Relaxed structures: AlPO4

Films of AlPO4 with (001) faces were cut to different thicknesses. Each has the bulk's composition, and bare surfaces. The in-plane lattice was held at the bulk's, and all atoms relaxed.

AlPO4 (P21), relaxed in PBEsol (GPAW) (doubtful):
{"group": "P2_1", "cell": {"a": 5.028, "b": 8.434, "c": 5.114, "beta": 119.43}, "sites": [["Al", "2a", 0.2531, 0.5673, 0.6717], ["O", "2a", 0.1371, 0.0473, 0.5869], ["O", "2a", 0.3179, 0.4977, 0.0218], ["O", "2a", 0.3417, 0.7679, 0.6933], ["O", "2a", 0.4781, 0.455, 0.5654], ["P", "2a", 0.4192, 0.9417, 0.6726]]}
